Relaxed structures: Al4Sb3P

The Sb and P atoms of Al4Sb3P were arranged in different patterns on the sites that they share. All patterns used one cell of 16 atoms with 8 of these sites, and the atoms and the lattice relaxed.

Al4Sb3P (Amm2), Imm2 order, relaxed in PBEsol (VASP):
{"group": "Amm2", "cell": {"a": 4.232, "b": 8.481, "c": 11.991}, "sites": [["Al", "2a", 0, 0, 0], ["Al", "2a", 0, 0, 0.5137], ["Al", "4e", 0.5, 0.2324, 0.7427], ["P", "2b", 0.5, 0, 0.6239], ["Sb", "2b", 0.5, 0, 0.1276], ["Sb", "4d", 0, 0.2486, 0.3747]]}
